Relaxed structures: InAl2N3

In InAl2N3, every In atom was replaced by B, Ga or Y. Each began in the structure of InAl2N3, and the atoms and the lattice relaxed within its symmetry.

InAl2N3 (Cmc21), relaxed in r2SCAN (our DFT code):
{"group": "Cmc2_1", "cell": {"a": 9.76, "b": 5.612, "c": 5.199}, "sites": [["Al", "8b", 0.1717, 0.3368, 0.5053], ["In", "4a", 0, 0.178, 0.9998], ["N", "4a", 0, 0.2014, 0.4198], ["N", "8b", 0.185, 0.3514, 0.8697]]}

InAl2N3 (Cmc21), relaxed in r2SCAN-L (VASP):
{"group": "Cmc2_1", "cell": {"a": 9.761, "b": 5.614, "c": 5.203}, "sites": [["Al", "8b", 0.1718, 0.3373, 0.5054], ["In", "4a", 0, 0.1778, 0.9996], ["N", "4a", 0, 0.2034, 0.421], ["N", "8b", 0.1859, 0.3519, 0.8691]]}

BAl2N3 (Cmc21), relaxed in r2SCAN (our DFT code):
{"group": "Cmc2_1", "cell": {"a": 8.845, "b": 5.085, "c": 4.653}, "sites": [["Al", "8b", 0.1613, 0.3271, 0.5006], ["B", "4a", 0, 0.154, 0.0041], ["N", "4a", 0, 0.1277, 0.3537], ["N", "8b", 0.1482, 0.3132, 0.9054]]}

BAl2N3 (Cmc21), relaxed in r2SCAN-L (VASP):
{"group": "Cmc2_1", "cell": {"a": 8.833, "b": 5.082, "c": 4.669}, "sites": [["Al", "8b", 0.1614, 0.3279, 0.5017], ["B", "4a", 0, 0.1538, 0.0037], ["N", "4a", 0, 0.1289, 0.3537], ["N", "8b", 0.1484, 0.3131, 0.9044]]}

GaAl2N3 (Cmc21), relaxed in r2SCAN (our DFT code):
{"group": "Cmc2_1", "cell": {"a": 9.391, "b": 5.42, "c": 5.056}, "sites": [["Al", "8b", 0.1678, 0.3342, 0.5052], ["Ga", "4a", 0, 0.1689, 0.0056], ["N", "4a", 0, 0.1748, 0.393], ["N", "8b", 0.1709, 0.3377, 0.8803]]}

GaAl2N3 (Cmc21), relaxed in r2SCAN-L (VASP):
{"group": "Cmc2_1", "cell": {"a": 9.39, "b": 5.417, "c": 5.066}, "sites": [["Al", "8b", 0.168, 0.3341, 0.5055], ["Ga", "4a", 0, 0.1702, 0.0059], ["N", "4a", 0, 0.1758, 0.394], ["N", "8b", 0.1717, 0.3387, 0.8794]]}

YAl2N3 (Cmc21), relaxed in r2SCAN (our DFT code):
{"group": "Cmc2_1", "cell": {"a": 10.126, "b": 5.737, "c": 5.126}, "sites": [["Al", "8b", 0.1756, 0.3348, 0.5035], ["N", "4a", 0, 0.2114, 0.4492], ["N", "8b", 0.1942, 0.3623, 0.8681], ["Y", "4a", 0, 0.1934, 0.9773]]}

YAl2N3 (Cmc21), relaxed in r2SCAN-L (VASP):
{"group": "Cmc2_1", "cell": {"a": 10.106, "b": 5.733, "c": 5.121}, "sites": [["Al", "8b", 0.1754, 0.3349, 0.5035], ["N", "4a", 0, 0.2113, 0.449], ["N", "8b", 0.1943, 0.3624, 0.868], ["Y", "4a", 0, 0.1931, 0.9776]]}

YAl2N3 (Cmc21), held on the lattice of InAl2N3, relaxed in r2SCAN (our DFT code):
{"group": "Cmc2_1", "cell": {"a": 9.759, "b": 5.612, "c": 5.199}, "sites": [["Al", "8b", 0.1754, 0.3322, 0.5051], ["N", "4a", 0, 0.2074, 0.4487], ["N", "8b", 0.195, 0.3666, 0.8607], ["Y", "4a", 0, 0.194, 0.9892]]}

YAl2N3 (Cmc21), held on the lattice of InAl2N3, relaxed in PBEsol (our DFT code):
{"group": "Cmc2_1", "cell": {"a": 9.757, "b": 5.611, "c": 5.208}, "sites": [["Al", "8b", 0.175, 0.3314, 0.505], ["N", "4a", 0, 0.2038, 0.4455], ["N", "8b", 0.1935, 0.3659, 0.8612], ["Y", "4a", 0, 0.1936, 0.9917]]}

YAl2N3 (Cmc21), held on the lattice of InAl2N3, relaxed in r2SCAN-L (VASP):
{"group": "Cmc2_1", "cell": {"a": 9.76, "b": 5.614, "c": 5.203}, "sites": [["Al", "8b", 0.1753, 0.3322, 0.5053], ["N", "4a", 0, 0.2074, 0.4482], ["N", "8b", 0.195, 0.3666, 0.8608], ["Y", "4a", 0, 0.1938, 0.9892]]}
